Computed properties of Sc6Cu2Ga3Sn (I4mm)

This crystal was modelled from Sc3PdGa2 (P4/mmm) by replacing 25% of the Ga by Sn in an ordered pattern, then replacing Pd by Cu.

The geometry is from r2SCAN (500 eV cutoff) under symmetry constraints. Values from the hybrid HSE06, PBEsol and the machine-learned potential MACE-MPA-0 follow a separate relaxation.

Computing times, on virtual CPUs of a shared AMD EPYC server
Method | k-points | One run
r2SCAN | 7×7×7 | 2.1 min on 1 CPU
PBEsol | 7×7×7 | 88 s on 1 CPU
r2SCAN (second run) | 7×7×7 | 77 s on 1 CPU
HSE06 | 7×7×7 | 1.9 min on 16 CPUs
MACE-MPA-0 | n/a | under 1 s on 1 CPU
One run is the wall time to compute the 12-atom cell from scratch, at fixed geometry with those k-points, plus any analysis of its bands, orbitals and charges, which differs between methods.

HSE06 tends to make a metal's bands too wide and its moments too large, so a GGA is often nearer to measurement. The density of states is a broadened average over interpolated bands, and can be 20% or more from the value at the Fermi level itself.

{"space_group": "I4mm (No. 107)", "abc_angstrom": [4.611, 4.611, 21.214], "angles": [90, 90, 90], "sites": [["Sc", "4b", 0, 0.5, 0.4938], ["Sc", "4b", 0, 0.5, 0.1776], ["Sc", "4b", 0, 0.5, 0.3276], ["Sn", "2a", 0, 0, 0.0862], ["Ga", "2a", 0, 0, 0.5868], ["Ga", "2a", 0, 0, 0.4093], ["Ga", "2a", 0, 0, 0.909], ["Cu", "2a", 0, 0, 0.2563], ["Cu", "2a", 0, 0, 0.7545]]}

Method | Formation energy (eV/atom) | Volume per atom (Å³) | Bulk modulus (GPa) | Density of states within 0.4 eV of E_F (states/eV per atom)
r2SCAN | −0.523 | 18.79 | n/a | 0.64
HSE06 | −0.518 | 18.99 | n/a | 0.48
PBEsol | −0.517 | 18.26 | n/a | 0.72
MACE-MPA-0 | −0.487 | 18.98 | 75 | n/a

It has no band gap in r2SCAN, and the states at the Fermi level are mainly Sc d. It has none in HSE06 either.

At 0 K, MACE-MPA-0 finds it unstable, with imaginary vibration in a supercell of 48 atoms (down to 34i cm⁻¹).